Relaxed structures: Fe6Co2PdNi3

In Fe6Co2PdNi3, one Co atom in 4 was replaced by Al, Cu or Ru. All runs used one cell of 24 atoms, in which the atoms and the lattice relaxed.

Al substituting for Co in Fe6Co2PdNi3 (P2/m), 1 in 4, spin-polarized, relaxed in PBEsol:
24
Lattice="-4.9866 -3.5244 -0.8671 -4.9866 3.5244 -0.8671 3.7597 0 -7.0526" pbc="T T T"
Pd -3.752 0.018 -8.353
Pd 1.235 -0.018 -7.486
Fe -2.706 -1.762 -6.848
Fe -2.612 1.762 -6.807
Al -0.231 -1.762 -6.418
Co -0.239 1.762 -6.394
Ni -6.644 0.014 -6.273
Fe -4.138 -0.034 -5.78
Ni -1.657 -0.014 -5.406
Fe 0.849 0.034 -4.912
Fe -5.594 -1.762 -4.816
Fe -5.588 1.762 -4.773
Ni -3.075 -1.762 -4.39
Ni -3.1 1.762 -4.406
Fe -7.029 -0.024 -3.838
Ni -4.534 0.002 -3.381
Fe -2.042 0.024 -2.971
Ni 0.453 -0.002 -2.514
Co -5.984 -1.762 -2.358
Co -5.995 1.762 -2.387
Fe -3.569 -1.762 -2.012
Fe -3.554 1.762 -1.971
Fe -5.02 0.046 -0.908
Fe -5.02 3.478 -0.908

Cu substituting for Co in Fe6Co2PdNi3 (P2/m), 1 in 4, spin-polarized, relaxed in PBEsol:
24
Lattice="-4.9708 -3.5399 -0.8408 -4.9708 3.5399 -0.8408 3.7812 0 -7.0306" pbc="T T T"
Pd -3.697 0.018 -8.289
Pd 1.274 -0.018 -7.449
Fe -2.648 -1.77 -6.788
Fe -2.59 1.77 -6.778
Cu -0.208 -1.77 -6.368
Co -0.21 1.77 -6.367
Ni -6.605 0.015 -6.216
Fe -4.12 -0.025 -5.747
Ni -1.635 -0.015 -5.375
Fe 0.851 0.025 -4.906
Fe -5.563 -1.77 -4.769
Fe -5.561 1.77 -4.743
Ni -3.062 -1.77 -4.351
Ni -3.074 1.77 -4.375
Fe -6.994 -0.012 -3.79
Ni -4.507 0 -3.342
Fe -2.023 0.012 -2.949
Ni 0.464 0 -2.501
Co -5.966 -1.77 -2.312
Co -5.961 1.77 -2.349
Fe -3.55 -1.77 -1.957
Fe -3.54 1.77 -1.942
Fe -4.986 0.023 -0.862
Fe -4.986 3.517 -0.862

Ru substituting for Co in Fe6Co2PdNi3 (P2/m), 1 in 4, spin-polarized, relaxed in PBEsol:
24
Lattice="-4.968 -3.567 -0.8087 -4.968 3.567 -0.8087 3.8233 0 -7.0232" pbc="T T T"
Fe -2.614 -1.783 -6.735
Fe -2.578 1.783 -6.738
Co -0.181 1.783 -6.351
Ru -0.191 -1.783 -6.345
Ni -6.609 -0.015 -6.141
Fe -4.107 -0.02 -5.705
Ni -1.641 0.015 -5.332
Fe 0.861 0.02 -4.896
Fe -5.539 -1.783 -4.721
Fe -5.542 1.783 -4.691
Ni -3.05 -1.783 -4.316
Ni -3.064 1.783 -4.323
Fe -6.965 -0.007 -3.734
Ni -4.483 -0.002 -3.299
Fe -1.997 0.007 -2.925
Ni 0.485 0.002 -2.49
Co -5.918 -1.783 -2.287
Co -5.935 1.783 -2.291
Fe -3.516 -1.783 -1.918
Fe -3.526 1.783 -1.919
Pd -7.441 -0.021 -1.229
Fe -4.973 0.023 -0.821
Fe -4.973 3.544 -0.821
Pd -2.473 0.021 -0.42
